Relaxed structures: GaAl2BN4

In GaAl2BN4, every Al atom was replaced by Y or In. Each began in the structure of GaAl2BN4, and the atoms and the lattice relaxed within its symmetry.

GaIn2BN4 (Cm), unstable to distortion according to a learned potential, relaxed in PBE (Quantum ESPRESSO):
{"group": "Cm", "cell": {"a": 11.934, "b": 3.313, "c": 5.571, "beta": 116.1}, "sites": [["B", "2a", 0.0099, 0, 0.3723], ["Ga", "2a", 0.0018, 0.5, 0.8241], ["In", "2a", 0.2384, 0.5, 0.4075], ["In", "2a", 0.2635, 0, 0.9268], ["N", "2a", 0.1501, 0, 0.4931], ["N", "2a", 0.1773, 0.5, 0.9986], ["N", "2a", 0.4473, 0.5, 0.5727], ["N", "2a", 0.4617, 0, 0.1548]]}
